Tetragonal Mg2LiSc3In2 from first principles

This crystal was built from MgAg2In (Fm-3m) by replacing Ag by Ni, then replacing 25% of the Ni by Li in an ordered pattern, then replacing Ni by Sc.

Structure relaxed by PBE in the program GPAW. Also run on that structure: r2SCAN+rVV10 (VASP). Relaxed separately: the machine-learned potential MACE-MPA-0.

Computing times, on virtual CPUs of a shared server
Method | k-points | One run
PBE (GPAW) | 9×9×6 | 2.6 min on 6 CPUs
r2SCAN+rVV10 (VASP) | 9×9×6 | not given
MACE-MPA-0 | n/a | under 1 s on 1 CPU
One run is the wall time to compute the 8-atom cell from scratch, at fixed geometry with those k-points, plus any analysis of its bands, orbitals and charges, which differs between methods.

The density of states is a broadened average over interpolated bands, and can be 20% or more from the value at the Fermi level itself.

The crystal is tetragonal (P-4m2). Its primitive cell in fractional coordinates:
a, b, c = 4.962, 4.962, 7.106 Å; α, β, γ = 90°, 90°, 90°
Mg 0 0 0.4868
Mg 0.5 0.5 0.0132
Li 0 0.5 0.25
Sc 0.5 0 0.75
Sc 0 0.5 0.75
Sc 0.5 0 0.25
In 0 0 0.0101
In 0.5 0.5 0.4899

Property | Method and value
Formation energy (eV/atom) | PBE gives −0.285, MACE-MPA-0 gives −0.271
Volume per atom (Å³) | PBE gives 21.87, MACE-MPA-0 gives 22.06
Bulk modulus (GPa) | MACE-MPA-0 gives 50
Density of states at E_F (states/eV per atom) | PBE gives 0.81, r2SCAN+rVV10 gives 0.70

It has no band gap in PBE, and the states at the Fermi level are mainly Sc d.

At 0 K, MACE-MPA-0 finds no imaginary vibration in a supercell of 64 atoms.